Crystal record: Ru2GeSi (Fm-3m)

The starting structure is that of RuSi (Pm-3m), with 1/2 of the Si replaced by Ge in one ordered arrangement.

How was it computed?
VASP relaxed the cell in PBE, with PBE PAW potentials (Si, Ge_d, Ru_pv), a 500 eV cutoff, Gaussian smearing of 0.1 eV. A copy was also relaxed with the machine-learned potential SevenNet-l3i5.

Computing times, on virtual CPUs of a shared server
Method | k-points | One run
PBE (VASP) | 11×11×11 | 25 s on 1 CPU
r2SCAN (VASP) | 11×11×11 | 58 s on 1 CPU
SevenNet-l3i5 | n/a | under 1 s on 1 CPU
One run is the wall time to compute the 4-atom cell from scratch, at fixed geometry with those k-points, plus any analysis of its bands, orbitals and charges, which differs between methods.

The plasma energy is the unscreened one, from the bands' slopes on the Fermi surface, which was sampled on a fine grid of its own, and not on the k-mesh. It is not the plasmon's energy, which is shifted by transitions between bands. Among metals that have been measured, Drude fits to optical data mostly come within 10% of such values for simple and noble metals. They are up to about 40% lower for transition metals and their compounds, and lower still for strongly correlated ones. The product ρλ of resistivity and mean free path follows from the Fermi surface alone, which was sampled on a fine grid of its own, and not on the k-mesh. It assumes one mean free path λ for all electrons, and gives neither ρ nor λ by itself. The smaller it is, the less resistivity a thin film's or wire's surfaces add. As a guide to real films it is rough: among metals that have been measured, fits to resistivity against thickness match it for some, and are larger for most, at times tenfold.

Where are the atoms?
{"space_group": "Fm-3m (No. 225)", "abc_angstrom": [5.977, 5.977, 5.977], "angles": [90, 90, 90], "sites": [["Si", "4a", 0, 0, 0], ["Ge", "4b", 0, 0, 0.5], ["Ru", "8c", 0.25, 0.25, 0.25]]}

What does the calculation predict?
Formation energy (eV/atom): PBE gives −0.402, SevenNet-l3i5 gives −0.412
Volume per atom (Å³): PBE gives 13.35, SevenNet-l3i5 gives 13.31
Drude plasma energy (mean over directions), in eV: PBE gives 6.05
Resistivity times mean free path, ρλ (mean over directions), in 10⁻¹⁶ Ω m²: PBE gives 14.5

It has no band gap in PBE, and the states at the Fermi level are mainly Ru d.

What is known of its stability?
At 0 K, PBE finds no imaginary vibration at the zone centre.